Relaxed structures: In4Se3S

A uniaxial stress strained In4Se3S along [11-20]. Positive strain is tensile. The atoms and the rest of the lattice relaxed, so that the only stress is the imposed one.

In4Se3S (R3m), relaxed in r2SCAN+D3(BJ)-ATM:
{"group": "R3m", "cell": {"a": 3.989, "c": 50.364}, "sites": [["In", "3a", 0, 0, 0.0005], ["In", "3a", 0, 0, 0.4424], ["In", "3a", 0, 0, 0.4979], ["In", "3a", 0, 0, 0.9452], ["S", "3a", 0, 0, 0.0873], ["Se", "3a", 0, 0, 0.19], ["Se", "3a", 0, 0, 0.5864], ["Se", "3a", 0, 0, 0.6926]]}

In4Se3S (R3m), -1% uniaxial strain along [11-20], relaxed in r2SCAN+D3(BJ):
{"group": "Cm", "cell": {"a": 6.923, "b": 3.945, "c": 16.923, "beta": 98.06}, "sites": [["In", "2a", 0.0023, 0.5, 0.5063], ["In", "2a", 0.0566, 0, 0.1644], ["In", "2a", 0.0587, 0.5, 0.6727], ["In", "2a", 0.4997, 0.5, 0.9984], ["S", "2a", 0.4133, 0.5, 0.7389], ["Se", "2a", 0.305, 0, 0.9214], ["Se", "2a", 0.3075, 0.5, 0.4293], ["Se", "2a", 0.4147, 0, 0.2416]]}

In4Se3S (R3m), -1% uniaxial strain along [11-20], relaxed in rVV10:
{"group": "Cm", "cell": {"a": 7.077, "b": 4.034, "c": 16.782, "beta": 98.32}, "sites": [["In", "2a", 0.0017, 0.5, 0.5043], ["In", "2a", 0.0571, 0, 0.1666], ["In", "2a", 0.0596, 0.5, 0.6752], ["In", "2a", 0.4988, 0.5, 0.9961], ["S", "2a", 0.4148, 0.5, 0.7427], ["Se", "2a", 0.3034, 0, 0.9172], ["Se", "2a", 0.3062, 0.5, 0.4252], ["Se", "2a", 0.4161, 0, 0.2459]]}

In4Se3S (R3m), -1% uniaxial strain along [11-20], relaxed in r2SCAN+D3(BJ)-ATM:
{"group": "Cm", "cell": {"a": 6.93, "b": 3.949, "c": 16.996, "beta": 98.04}, "sites": [["In", "2a", 0.0024, 0.5, 0.5066], ["In", "2a", 0.0564, 0, 0.1642], ["In", "2a", 0.0587, 0.5, 0.6724], ["In", "2a", 0.4997, 0.5, 0.9987], ["S", "2a", 0.4131, 0.5, 0.7383], ["Se", "2a", 0.3052, 0, 0.9221], ["Se", "2a", 0.3078, 0.5, 0.43], ["Se", "2a", 0.4144, 0, 0.2409]]}

In4Se3S (R3m), -1% uniaxial strain along [11-20], relaxed in HSE06+D3(BJ):
{"group": "Cm", "cell": {"a": 6.855, "b": 3.906, "c": 16.459, "beta": 98.2}, "sites": [["In", "2a", 0.0018, 0.5, 0.5043], ["In", "2a", 0.0571, 0, 0.1665], ["In", "2a", 0.0594, 0.5, 0.6741], ["In", "2a", 0.4991, 0.5, 0.9971], ["S", "2a", 0.4145, 0.5, 0.742], ["Se", "2a", 0.3036, 0, 0.9181], ["Se", "2a", 0.3063, 0.5, 0.4251], ["Se", "2a", 0.4159, 0, 0.2458]]}

In4Se3S (R3m), -0.5% uniaxial strain along [11-20], relaxed in r2SCAN+D3(BJ):
{"group": "Cm", "cell": {"a": 6.912, "b": 3.965, "c": 16.897, "beta": 97.95}, "sites": [["In", "2a", 0.0006, 0, 0.0017], ["In", "2a", 0.4417, 0, 0.3271], ["In", "2a", 0.4444, 0.5, 0.8354], ["In", "2a", 0.4978, 0, 0.4938], ["S", "2a", 0.0868, 0, 0.2611], ["Se", "2a", 0.0858, 0.5, 0.7584], ["Se", "2a", 0.1913, 0, 0.5707], ["Se", "2a", 0.194, 0.5, 0.0785]]}

In4Se3S (R3m), -0.5% uniaxial strain along [11-20], relaxed in rVV10:
{"group": "Cm", "cell": {"a": 7.068, "b": 4.054, "c": 16.746, "beta": 98.22}, "sites": [["In", "2a", 0.0015, 0.5, 0.5041], ["In", "2a", 0.0564, 0, 0.1669], ["In", "2a", 0.0591, 0.5, 0.6753], ["In", "2a", 0.4987, 0.5, 0.9959], ["S", "2a", 0.4145, 0.5, 0.7427], ["Se", "2a", 0.3045, 0, 0.9172], ["Se", "2a", 0.3072, 0.5, 0.4251], ["Se", "2a", 0.4157, 0, 0.246]]}

In4Se3S (R3m), -0.5% uniaxial strain along [11-20], relaxed in r2SCAN+D3(BJ)-ATM:
{"group": "Cm", "cell": {"a": 6.92, "b": 3.969, "c": 16.971, "beta": 97.92}, "sites": [["In", "2a", 0.0023, 0.5, 0.5065], ["In", "2a", 0.0555, 0, 0.1643], ["In", "2a", 0.0582, 0.5, 0.6726], ["In", "2a", 0.4995, 0.5, 0.9985], ["S", "2a", 0.413, 0.5, 0.7382], ["Se", "2a", 0.3062, 0, 0.9221], ["Se", "2a", 0.309, 0.5, 0.43], ["Se", "2a", 0.4139, 0, 0.2409]]}

In4Se3S (R3m), -0.5% uniaxial strain along [11-20], relaxed in HSE06+D3(BJ):
{"group": "Cm", "cell": {"a": 6.845, "b": 3.926, "c": 16.435, "beta": 98.1}, "sites": [["In", "2a", 0.0016, 0.5, 0.5043], ["In", "2a", 0.0564, 0, 0.1666], ["In", "2a", 0.0588, 0.5, 0.6743], ["In", "2a", 0.4991, 0.5, 0.997], ["S", "2a", 0.4142, 0.5, 0.7419], ["Se", "2a", 0.3048, 0, 0.9181], ["Se", "2a", 0.3073, 0.5, 0.4252], ["Se", "2a", 0.4156, 0, 0.2457]]}

In4Se3S (R3m), +0.5% uniaxial strain along [11-20], relaxed in r2SCAN+D3(BJ):
{"group": "Cm", "cell": {"a": 6.891, "b": 4.005, "c": 16.846, "beta": 97.71}, "sites": [["In", "2a", 0.002, 0.5, 0.506], ["In", "2a", 0.0539, 0, 0.1648], ["In", "2a", 0.0571, 0.5, 0.6731], ["In", "2a", 0.4992, 0.5, 0.998], ["S", "2a", 0.4127, 0.5, 0.7388], ["Se", "2a", 0.3084, 0, 0.9215], ["Se", "2a", 0.3111, 0.5, 0.4294], ["Se", "2a", 0.4133, 0, 0.2415]]}

In4Se3S (R3m), +0.5% uniaxial strain along [11-20], relaxed in rVV10:
{"group": "Cm", "cell": {"a": 7.046, "b": 4.095, "c": 16.702, "beta": 97.98}, "sites": [["In", "2a", 0.0012, 0, 0.0043], ["In", "2a", 0.442, 0, 0.3244], ["In", "2a", 0.4454, 0.5, 0.833], ["In", "2a", 0.4989, 0, 0.496], ["S", "2a", 0.086, 0, 0.2574], ["Se", "2a", 0.0853, 0.5, 0.7543], ["Se", "2a", 0.1905, 0, 0.5747], ["Se", "2a", 0.1929, 0.5, 0.0828]]}

In4Se3S (R3m), +0.5% uniaxial strain along [11-20], relaxed in r2SCAN+D3(BJ)-ATM:
{"group": "Cm", "cell": {"a": 6.899, "b": 4.009, "c": 16.917, "beta": 97.69}, "sites": [["In", "2a", 0.002, 0.5, 0.5063], ["In", "2a", 0.0539, 0, 0.1645], ["In", "2a", 0.057, 0.5, 0.6728], ["In", "2a", 0.4993, 0.5, 0.9983], ["S", "2a", 0.4125, 0.5, 0.7382], ["Se", "2a", 0.3086, 0, 0.9222], ["Se", "2a", 0.3113, 0.5, 0.4301], ["Se", "2a", 0.4131, 0, 0.2408]]}

In4Se3S (R3m), +0.5% uniaxial strain along [11-20], relaxed in HSE06+D3(BJ):
{"group": "Cm", "cell": {"a": 6.824, "b": 3.965, "c": 16.386, "beta": 97.86}, "sites": [["In", "2a", 0.0011, 0, 0.0032], ["In", "2a", 0.4425, 0, 0.3255], ["In", "2a", 0.4452, 0.5, 0.8332], ["In", "2a", 0.4988, 0, 0.496], ["S", "2a", 0.0863, 0, 0.2582], ["Se", "2a", 0.0851, 0.5, 0.7543], ["Se", "2a", 0.1904, 0, 0.5747], ["Se", "2a", 0.1927, 0.5, 0.0818]]}

In4Se3S (R3m), +1% uniaxial strain along [11-20], relaxed in r2SCAN+D3(BJ):
{"group": "Cm", "cell": {"a": 6.881, "b": 4.025, "c": 16.815, "beta": 97.59}, "sites": [["In", "2a", 0.0012, 0, 0.0022], ["In", "2a", 0.4432, 0, 0.3267], ["In", "2a", 0.4471, 0.5, 0.8351], ["In", "2a", 0.4978, 0, 0.4941], ["S", "2a", 0.0873, 0, 0.2612], ["Se", "2a", 0.0874, 0.5, 0.7585], ["Se", "2a", 0.1875, 0, 0.5706], ["Se", "2a", 0.1908, 0.5, 0.0785]]}

In4Se3S (R3m), +1% uniaxial strain along [11-20], relaxed in rVV10:
{"group": "Cm", "cell": {"a": 7.036, "b": 4.115, "c": 16.664, "beta": 97.82}, "sites": [["In", "2a", 0.0017, 0, 0.0045], ["In", "2a", 0.4427, 0, 0.3242], ["In", "2a", 0.446, 0.5, 0.8329], ["In", "2a", 0.4987, 0, 0.4962], ["S", "2a", 0.0864, 0, 0.2574], ["Se", "2a", 0.0857, 0.5, 0.7541], ["Se", "2a", 0.189, 0, 0.5747], ["Se", "2a", 0.1919, 0.5, 0.0828]]}

In4Se3S (R3m), +1% uniaxial strain along [11-20], relaxed in r2SCAN+D3(BJ)-ATM:
{"group": "Cm", "cell": {"a": 6.889, "b": 4.029, "c": 16.886, "beta": 97.57}, "sites": [["In", "2a", 0.0022, 0.5, 0.5061], ["In", "2a", 0.0529, 0, 0.1646], ["In", "2a", 0.0566, 0.5, 0.673], ["In", "2a", 0.499, 0.5, 0.9981], ["S", "2a", 0.4124, 0.5, 0.7381], ["Se", "2a", 0.3095, 0, 0.9222], ["Se", "2a", 0.3126, 0.5, 0.4301], ["Se", "2a", 0.4125, 0, 0.2409]]}

In4Se3S (R3m), +1% uniaxial strain along [11-20], relaxed in HSE06+D3(BJ):
{"group": "Cm", "cell": {"a": 6.814, "b": 3.985, "c": 16.358, "beta": 97.75}, "sites": [["In", "2a", 0.0011, 0, 0.0034], ["In", "2a", 0.4432, 0, 0.3253], ["In", "2a", 0.4459, 0.5, 0.833], ["In", "2a", 0.4991, 0, 0.4961], ["S", "2a", 0.0867, 0, 0.2582], ["Se", "2a", 0.0854, 0.5, 0.7544], ["Se", "2a", 0.1895, 0, 0.5747], ["Se", "2a", 0.1914, 0.5, 0.0818]]}

In4Se3S (R3m), +1% uniaxial strain along [11-20], other dimensions held, relaxed in r2SCAN+D3(BJ):
{"group": "Cm", "cell": {"a": 6.902, "b": 4.025, "c": 16.871, "beta": 97.84}, "sites": [["In", "2a", 0.0009, 0, 0.002], ["In", "2a", 0.443, 0, 0.3269], ["In", "2a", 0.4459, 0.5, 0.8352], ["In", "2a", 0.4986, 0, 0.494], ["S", "2a", 0.0869, 0, 0.2618], ["Se", "2a", 0.0859, 0.5, 0.7589], ["Se", "2a", 0.1893, 0, 0.5701], ["Se", "2a", 0.1917, 0.5, 0.078]]}

In4Se3S (R3m), +1% uniaxial strain along [11-20], other dimensions held, relaxed in rVV10:
{"group": "Cm", "cell": {"a": 7.057, "b": 4.115, "c": 16.724, "beta": 98.09}, "sites": [["In", "2a", 0.0016, 0, 0.0043], ["In", "2a", 0.4422, 0, 0.3244], ["In", "2a", 0.4452, 0.5, 0.833], ["In", "2a", 0.4992, 0, 0.4961], ["S", "2a", 0.0858, 0, 0.2579], ["Se", "2a", 0.0846, 0.5, 0.7546], ["Se", "2a", 0.1907, 0, 0.5743], ["Se", "2a", 0.193, 0.5, 0.0823]]}

In4Se3S (R3m), +1% uniaxial strain along [11-20], other dimensions held, relaxed in r2SCAN+D3(BJ)-ATM:
{"group": "Cm", "cell": {"a": 6.91, "b": 4.029, "c": 16.945, "beta": 97.81}, "sites": [["In", "2a", 0.0009, 0, 0.0017], ["In", "2a", 0.4431, 0, 0.3272], ["In", "2a", 0.4459, 0.5, 0.8355], ["In", "2a", 0.4985, 0, 0.4937], ["S", "2a", 0.0871, 0, 0.2624], ["Se", "2a", 0.0861, 0.5, 0.7597], ["Se", "2a", 0.1891, 0, 0.5694], ["Se", "2a", 0.1914, 0.5, 0.0773]]}

In4Se3S (R3m), +1% uniaxial strain along [11-20], other dimensions held, relaxed in HSE06+D3(BJ):
{"group": "Cm", "cell": {"a": 6.834, "b": 3.985, "c": 16.41, "beta": 97.98}, "sites": [["In", "2a", 0.0013, 0, 0.0032], ["In", "2a", 0.4427, 0, 0.3255], ["In", "2a", 0.4454, 0.5, 0.8332], ["In", "2a", 0.4992, 0, 0.4959], ["S", "2a", 0.086, 0, 0.2586], ["Se", "2a", 0.0847, 0.5, 0.7548], ["Se", "2a", 0.1905, 0, 0.5742], ["Se", "2a", 0.1926, 0.5, 0.0814]]}
